Relaxed structures: CoNi3Al2

One point defect at a time was put into CoNi3Al2: Co vacancy; Al-on-Ni antisite (site 1 of 3); Ni vacancy (site 2 of 3). The perfect cell has 24 atoms. Its lattice was held, and the atoms relaxed.

A neutral Co vacancy in CoNi3Al2 (P4mm), 24-atom cell, spin-polarized, relaxed in PBEsol (VASP):
{"group": "I4mm", "cell": {"a": 5.583, "c": 17.211}, "sites": [["Al", "2a", 0, 0, 0.1535], ["Al", "2a", 0, 0, 0.6767], ["Al", "4b", 0, 0.5, 0.1652], ["Al", "8c", 0.2488, 0.2488, 0.4201], ["Co", "2a", 0, 0, 0.0045], ["Co", "4b", 0, 0.5, 0.001], ["Ni", "2a", 0, 0, 0.3373], ["Ni", "2a", 0, 0, 0.832], ["Ni", "4b", 0, 0.5, 0.3373], ["Ni", "8c", 0.2284, 0.2284, 0.5792], ["Ni", "8c", 0.2375, 0.2375, 0.2481]]}

A neutral Al-on-Ni antisite (site 1 of 3) in CoNi3Al2 (P4mm), 24-atom cell, spin-polarized, relaxed in PBEsol (VASP):
{"group": "I4mm", "cell": {"a": 5.583, "c": 17.211}, "sites": [["Al", "2a", 0, 0, 0.1651], ["Al", "2a", 0, 0, 0.5109], ["Al", "2a", 0, 0, 0.674], ["Al", "4b", 0, 0.5, 0.1678], ["Al", "8c", 0.2411, 0.2411, 0.9126], ["Co", "8c", 0.2398, 0.2398, 0.2493], ["Ni", "2a", 0, 0, 0.3409], ["Ni", "2a", 0, 0, 0.8266], ["Ni", "2a", 0, 0, 0.9996], ["Ni", "4b", 0, 0.5, 0.333], ["Ni", "4b", 0, 0.5, 0.4961], ["Ni", "8c", 0.2495, 0.2495, 0.0855]]}

A neutral Ni vacancy (site 2 of 3) in CoNi3Al2 (P4mm), 24-atom cell, spin-polarized, relaxed in PBEsol (VASP):
{"group": "I4mm", "cell": {"a": 5.583, "c": 17.211}, "sites": [["Al", "2a", 0, 0, 0.155], ["Al", "2a", 0, 0, 0.6814], ["Al", "4b", 0, 0.5, 0.1681], ["Al", "8c", 0.2486, 0.2486, 0.4136], ["Co", "8c", 0.2226, 0.2226, 0.2541], ["Ni", "2a", 0, 0, 0.0009], ["Ni", "2a", 0, 0, 0.4951], ["Ni", "2a", 0, 0, 0.8277], ["Ni", "4b", 0, 0.5, 0.333], ["Ni", "4b", 0, 0.5, 0.4965], ["Ni", "8c", 0.2359, 0.2359, 0.5852]]}
